In3GaTeS3 (Pm)

The starting structure is that of InS (Pnnm), with 1/4 of the In replaced by Ga and 1/4 of the S replaced by Te in one ordered arrangement.

Method
r2SCAN: meta-GGA DFT (VASP), gave the structure
HSE06: hybrid DFT (VASP), at the r2SCAN geometry
PBEsol: plane-wave DFT (VASP), relaxed for itself
MS-PBEl: meta-GGA DFT (VASP), at the r2SCAN geometry

Computing times, on virtual CPUs of a shared AMD EPYC server
Method | k-points | One run
r2SCAN (VASP) | 6×7×3 | not given
r2SCAN (GPAW) | 6×7×3 | 7.1 min on 8 CPUs
PBEsol (VASP) | 6×7×3 | not given
MS-PBEl (VASP) | 6×7×3 | not given
r2SCANh (VASP) | 3×4×2 | not given
HSE06 (VASP) | 3×4×2 | not given
One run is the wall time to compute the 8-atom cell from scratch, at fixed geometry with those k-points, plus any analysis of its bands, orbitals and charges, which differs between methods.

Spin-orbit coupling is left out of the properties listed below, though the crystal holds Te. The formation energy's elemental references include the S8 molecule. MS-PBEl is a meta-GGA “made simple”, meant for molecules on metals. MS-PBEl typically makes a semiconductor's gap 0.7 eV too narrow.

Structure
Monoclinic, Pm (No. 6), with a = 4.883 Å, b = 4.002 Å, c = 10.688 Å, β = 90.8°
S 1b (0.552, 1/2, 0.8472), 1b (0.431, 1/2, 0.1703), 1a (0.901, 0, 0.3405)
Ga 1b (0.632, 1/2, 0.3692)
In 1b (0.455, 1/2, 0.6076), 1a (0.868, 0, 0.8923), 1a (0.117, 0, 0.1285)
Te 1a (0.044, 0, 0.6443)

Properties
Property | Method and value
Band gap (eV) | r2SCAN gives 1.42, HSE06 gives 1.80, PBEsol gives 0.65, MS-PBEl gives 1.28
Formation energy (eV/atom) | r2SCAN gives −0.577, PBEsol gives −0.434
Volume per atom (Å³) | r2SCAN gives 26.11, PBEsol gives 24.35
Harmonic-mean electron mass (m_e) | r2SCAN gives 0.372, MS-PBEl gives 0.377
Harmonic-mean hole mass (m_e) | r2SCAN gives 1.79, MS-PBEl gives 3.91
Highest TO phonon at Γ (cm⁻¹) | PBEsol gives 323

In r2SCAN the gap is indirect; the valence edge is mainly Te p and S p; the conduction edge is mainly In s, S p and Ga s. The machine-learned potential PET-OMat-S has no result, as it relaxes the parent to another structure.

Stability
At 0 K, PBEsol finds no imaginary vibration at the zone centre.